Relaxed structures: Co2Pt5Ni5

In Co2Pt5Ni5, every Pt atom was replaced by Fe, Cu or Pd. Each began in the structure of Co2Pt5Ni5, and the atoms and the lattice relaxed within its symmetry.

Co2Pt5Ni5 (C2/m), spin-polarized, relaxed in PBEsol:
{"group": "C2/m", "cell": {"a": 11.185, "b": 3.636, "c": 8.282, "beta": 117.02}, "sites": [["Co", "4i", 0.1717, 0.5, 0.9983], ["Ni", "2a", 0, 0, 0], ["Ni", "4i", 0.0874, 0, 0.7605], ["Ni", "4i", 0.1674, 0, 0.4988], ["Pt", "2d", 0, 0.5, 0.5], ["Pt", "4i", 0.0761, 0.5, 0.2408], ["Pt", "4i", 0.2498, 0.5, 0.7564]]}

Co2Cu5Ni5 (C2/m), held on the lattice of Co2Pt5Ni5, spin-polarized, relaxed in r2SCAN:
{"group": "C2/m", "cell": {"a": 11.296, "b": 3.65, "c": 8.356, "beta": 117.12}, "sites": [["Co", "4i", 0.1681, 0.5, 0.9946], ["Cu", "2d", 0, 0.5, 0.5], ["Cu", "4i", 0.0839, 0.5, 0.2535], ["Cu", "4i", 0.2495, 0, 0.2542], ["Ni", "2a", 0, 0, 0], ["Ni", "4i", 0.0841, 0, 0.7548], ["Ni", "4i", 0.168, 0, 0.5002]]}

Co2Cu5Ni5 (C2/m), held on the lattice of Co2Pt5Ni5, spin-polarized, relaxed in PBEsol:
{"group": "C2/m", "cell": {"a": 11.185, "b": 3.636, "c": 8.282, "beta": 117.02}, "sites": [["Co", "4i", 0.1744, 0.5, 0.9962], ["Cu", "2d", 0, 0.5, 0.5], ["Cu", "4i", 0.0822, 0.5, 0.2482], ["Cu", "4i", 0.25, 0, 0.2532], ["Ni", "2a", 0, 0, 0], ["Ni", "4i", 0.0857, 0, 0.7577], ["Ni", "4i", 0.1664, 0, 0.4987]]}
